Relaxed structures: Fe2Si

In Fe2Si, one Si atom in 12 was replaced by In, Pb or Bi. All runs used one cell of 36 atoms, in which the atoms and the lattice relaxed.

In substituting for Si in Fe2Si (P-3m1), 1 in 12, spin-polarized, relaxed in r2SCAN (doubtful):
{"group": "P31m", "cell": {"a": 6.9, "c": 9.876}, "sites": [["Fe", "1a", 0, 0, 0.3942], ["Fe", "1a", 0, 0, 0.9254], ["Fe", "2b", "1/3", "2/3", 0.4022], ["Fe", "2b", "1/3", "2/3", 0.9074], ["Fe", "3c", 0, 0.3317, 0.499], ["Fe", "3c", 0, 0.336, 0.9983], ["Fe", "3c", 0, 0.337, 0.2486], ["Fe", "3c", 0, 0.3589, 0.7523], ["Fe", "3c", 0, 0.651, 0.5874], ["Fe", "3c", 0, 0.6669, 0.0969], ["In", "1a", 0, 0, 0.6599], ["Si", "1a", 0, 0, 0.1587], ["Si", "2b", "1/3", "2/3", 0.1562], ["Si", "2b", "1/3", "2/3", 0.645], ["Si", "3c", 0, 0.6673, 0.3417], ["Si", "3c", 0, 0.6755, 0.8559]]}

In substituting for Si in Fe2Si (P-3m1), 1 in 12, spin-polarized, relaxed in PBEsol:
{"group": "P31m", "cell": {"a": 6.776, "c": 9.633}, "sites": [["Fe", "1a", 0, 0, 0.3966], ["Fe", "1a", 0, 0, 0.923], ["Fe", "2b", "1/3", "2/3", 0.4092], ["Fe", "2b", "1/3", "2/3", 0.9152], ["Fe", "3c", 0, 0.3309, 0.4978], ["Fe", "3c", 0, 0.3347, 0.0014], ["Fe", "3c", 0, 0.3354, 0.249], ["Fe", "3c", 0, 0.348, 0.7549], ["Fe", "3c", 0, 0.6512, 0.5824], ["Fe", "3c", 0, 0.6668, 0.0901], ["In", "1a", 0, 0, 0.6587], ["Si", "1a", 0, 0, 0.1602], ["Si", "2b", "1/3", "2/3", 0.1604], ["Si", "2b", "1/3", "2/3", 0.6602], ["Si", "3c", 0, 0.6652, 0.3383], ["Si", "3c", 0, 0.668, 0.8434]]}

Pb substituting for Si in Fe2Si (P-3m1), 1 in 12, spin-polarized, relaxed in r2SCAN (doubtful):
{"group": "P31m", "cell": {"a": 6.914, "c": 9.94}, "sites": [["Fe", "1a", 0, 0, 0.3915], ["Fe", "1a", 0, 0, 0.9245], ["Fe", "2b", "1/3", "2/3", 0.4031], ["Fe", "2b", "1/3", "2/3", 0.9087], ["Fe", "3c", 0, 0.3325, 0.4956], ["Fe", "3c", 0, 0.3358, 0.9999], ["Fe", "3c", 0, 0.3372, 0.2482], ["Fe", "3c", 0, 0.365, 0.7527], ["Fe", "3c", 0, 0.6478, 0.585], ["Fe", "3c", 0, 0.6665, 0.0971], ["Pb", "1a", 0, 0, 0.6581], ["Si", "1a", 0, 0, 0.1583], ["Si", "2b", "1/3", "2/3", 0.1586], ["Si", "2b", "1/3", "2/3", 0.6439], ["Si", "3c", 0, 0.6666, 0.3394], ["Si", "3c", 0, 0.673, 0.8618]]}

Pb substituting for Si in Fe2Si (P-3m1), 1 in 12, spin-polarized, relaxed in PBEsol:
{"group": "P31m", "cell": {"a": 6.79, "c": 9.68}, "sites": [["Fe", "1a", 0, 0, 0.3933], ["Fe", "1a", 0, 0, 0.9222], ["Fe", "2b", "1/3", "2/3", 0.4088], ["Fe", "2b", "1/3", "2/3", 0.9163], ["Fe", "3c", 0, 0.3331, 0.4954], ["Fe", "3c", 0, 0.3341, 0.002], ["Fe", "3c", 0, 0.3353, 0.2486], ["Fe", "3c", 0, 0.3481, 0.7555], ["Fe", "3c", 0, 0.6492, 0.5818], ["Fe", "3c", 0, 0.6664, 0.0909], ["Pb", "1a", 0, 0, 0.6563], ["Si", "1a", 0, 0, 0.1588], ["Si", "2b", "1/3", "2/3", 0.1605], ["Si", "2b", "1/3", "2/3", 0.6604], ["Si", "3c", 0, 0.6646, 0.8473], ["Si", "3c", 0, 0.6649, 0.3376]]}

Bi substituting for Si in Fe2Si (P-3m1), 1 in 12, spin-polarized, relaxed in PBEsol:
{"group": "P31m", "cell": {"a": 6.793, "c": 9.695}, "sites": [["Bi", "1a", 0, 0, 0.6564], ["Fe", "1a", 0, 0, 0.394], ["Fe", "1a", 0, 0, 0.9205], ["Fe", "2b", "1/3", "2/3", 0.4091], ["Fe", "2b", "1/3", "2/3", 0.916], ["Fe", "3c", 0, 0.3338, 0.0023], ["Fe", "3c", 0, 0.3349, 0.4942], ["Fe", "3c", 0, 0.3349, 0.2485], ["Fe", "3c", 0, 0.3464, 0.7549], ["Fe", "3c", 0, 0.6506, 0.5824], ["Fe", "3c", 0, 0.6664, 0.0911], ["Si", "1a", 0, 0, 0.1584], ["Si", "2b", "1/3", "2/3", 0.1605], ["Si", "2b", "1/3", "2/3", 0.6604], ["Si", "3c", 0, 0.6626, 0.8488], ["Si", "3c", 0, 0.6648, 0.3374]]}

Bi substituting for Si in Fe2Si (P-3m1), 1 in 12, spin-polarized, relaxed in r2SCAN (second run):
{"group": "P31m", "cell": {"a": 6.98, "c": 9.965}, "sites": [["Bi", "1a", 0, 0, 0.6517], ["Fe", "1a", 0, 0, 0.3816], ["Fe", "1a", 0, 0, 0.9154], ["Fe", "2b", "1/3", "2/3", 0.401], ["Fe", "2b", "1/3", "2/3", 0.9043], ["Fe", "3c", 0, 0.3322, 0.4917], ["Fe", "3c", 0, 0.3328, 0.2478], ["Fe", "3c", 0, 0.3352, 0.0023], ["Fe", "3c", 0, 0.3653, 0.7527], ["Fe", "3c", 0, 0.6432, 0.5928], ["Fe", "3c", 0, 0.6641, 0.102], ["Si", "1a", 0, 0, 0.147], ["Si", "2b", "1/3", "2/3", 0.1534], ["Si", "2b", "1/3", "2/3", 0.6449], ["Si", "3c", 0, 0.6643, 0.3466], ["Si", "3c", 0, 0.6722, 0.8631]]}
